Relaxed structures: In3GaAs4

In In3GaAs4, every As atom was replaced by N, P or Sb. Each began in the structure of In3GaAs4, and the atoms and the lattice relaxed within its symmetry.

In3GaP4 (R3m), held on the lattice of In3GaAs4, relaxed in r2SCAN (VASP):
{"group": "R3m", "cell": {"a": 4.245, "c": 41.656}, "sites": [["Ga", "3a", 0, 0, 0.0618], ["In", "3a", 0, 0, 0.3148], ["In", "3a", 0, 0, 0.5626], ["In", "3a", 0, 0, 0.8104], ["P", "3a", 0, 0, 0.0033], ["P", "3a", 0, 0, 0.2513], ["P", "3a", 0, 0, 0.4991], ["P", "3a", 0, 0, 0.7467]]}

In3GaP4 (R3m), held on the lattice of In3GaAs4, relaxed in PBEsol (VASP):
{"group": "R3m", "cell": {"a": 4.234, "c": 41.536}, "sites": [["Ga", "3a", 0, 0, 0.0619], ["In", "3a", 0, 0, 0.3147], ["In", "3a", 0, 0, 0.5626], ["In", "3a", 0, 0, 0.8104], ["P", "3a", 0, 0, 0.0033], ["P", "3a", 0, 0, 0.2513], ["P", "3a", 0, 0, 0.4992], ["P", "3a", 0, 0, 0.7467]]}
